Relaxed structures: Ru3Al

One point defect at a time was put into Ru3Al: Al vacancy; Ru vacancy (next to 8 Ru); Ru vacancy (next to 4 Al and 4 Ru). The perfect cell has 32 atoms. Its lattice was held, and the atoms relaxed.

A neutral Al vacancy in Ru3Al (Fm-3m), 32-atom cell, relaxed in LDA (VASP):
{"group": "Fm-3m", "cell": {"a": 11.947}, "sites": [["Al", "4b", 0, 0, 0.5], ["Al", "24d", 0, 0.25, 0.25], ["Ru", "8c", 0.25, 0.25, 0.25], ["Ru", "24e", 0, 0, 0.2428], ["Ru", "32f", 0.1229, 0.1229, 0.3771], ["Ru", "32f", 0.1239, 0.1239, 0.1239]]}

A neutral Ru vacancy (next to 8 Ru) in Ru3Al (Fm-3m), 32-atom cell, relaxed in LDA (VASP):
{"group": "Fm-3m", "cell": {"a": 11.947}, "sites": [["Al", "8c", 0.25, 0.25, 0.25], ["Al", "24e", 0, 0, 0.254], ["Ru", "4a", 0, 0, 0], ["Ru", "24d", 0, 0.25, 0.25], ["Ru", "32f", 0.1239, 0.1239, 0.1239], ["Ru", "32f", 0.1252, 0.1252, 0.3748]]}

A neutral Ru vacancy (next to 4 Al and 4 Ru) in Ru3Al (Fm-3m), 32-atom cell, relaxed in LDA (VASP):
{"group": "F-43m", "cell": {"a": 11.947}, "sites": [["Al", "16e", 0.112, 0.112, 0.112], ["Al", "16e", 0.1262, 0.1262, 0.6262], ["Ru", "4b", 0, 0, 0.5], ["Ru", "4c", 0.25, 0.25, 0.25], ["Ru", "4d", 0.25, 0.25, 0.75], ["Ru", "16e", 0.1183, 0.1183, 0.8817], ["Ru", "16e", 0.1303, 0.1303, 0.3697], ["Ru", "24f", 0, 0, 0.2568], ["Ru", "24g", 0.0018, 0.25, 0.75]]}
